Relaxed structures: BaSrZr2O6

A uniaxial stress strained BaSrZr2O6 along [010]. Positive strain is tensile. The atoms and the rest of the lattice relaxed, so that the only stress is the imposed one.

BaSrZr2O6 (Pmm2), -0.5% uniaxial strain along [010], relaxed in PBEsol (VASP):
{"group": "Pmm2", "cell": {"a": 4.16, "b": 8.264, "c": 4.178}, "sites": [["Ba", "1d", 0.5, 0.5, 0.4172], ["O", "1a", 0, 0, 0.9592], ["O", "1b", 0, 0.5, 0.9385], ["O", "2g", 0, 0.2458, 0.431], ["O", "2h", 0.5, 0.244, 0.9418], ["Sr", "1c", 0.5, 0, 0.3793], ["Zr", "2g", 0, 0.2475, 0.92]]}

BaSrZr2O6 (Pmm2), -1% uniaxial strain along [010], relaxed in PBEsol (VASP):
{"group": "Pmm2", "cell": {"a": 4.163, "b": 8.222, "c": 4.184}, "sites": [["Ba", "1d", 0.5, 0.5, 0.4161], ["O", "1a", 0, 0, 0.9634], ["O", "1b", 0, 0.5, 0.9413], ["O", "2g", 0, 0.246, 0.4312], ["O", "2h", 0.5, 0.2439, 0.9409], ["Sr", "1c", 0.5, 0, 0.3773], ["Zr", "2g", 0, 0.2475, 0.9189]]}

BaSrZr2O6 (Pmm2), -1.5% uniaxial strain along [010], relaxed in PBEsol (VASP):
{"group": "Pmm2", "cell": {"a": 4.167, "b": 8.181, "c": 4.192}, "sites": [["Ba", "1d", 0.5, 0.5, 0.4145], ["O", "1a", 0, 0, 0.9683], ["O", "1b", 0, 0.5, 0.9447], ["O", "2g", 0, 0.2463, 0.4315], ["O", "2h", 0.5, 0.2438, 0.94], ["Sr", "1c", 0.5, 0, 0.3748], ["Zr", "2g", 0, 0.2475, 0.9174]]}

BaSrZr2O6 (Pmm2), -1.5% uniaxial strain along [010], other dimensions held, relaxed in PBEsol (VASP):
{"group": "Pmm2", "cell": {"a": 4.156, "b": 8.181, "c": 4.172}, "sites": [["Ba", "1d", 0.5, 0.5, 0.4165], ["O", "1a", 0, 0, 0.9648], ["O", "1b", 0, 0.5, 0.9427], ["O", "2g", 0, 0.246, 0.4306], ["O", "2h", 0.5, 0.2437, 0.9387], ["Sr", "1c", 0.5, 0, 0.3801], ["Zr", "2g", 0, 0.2475, 0.9187]]}
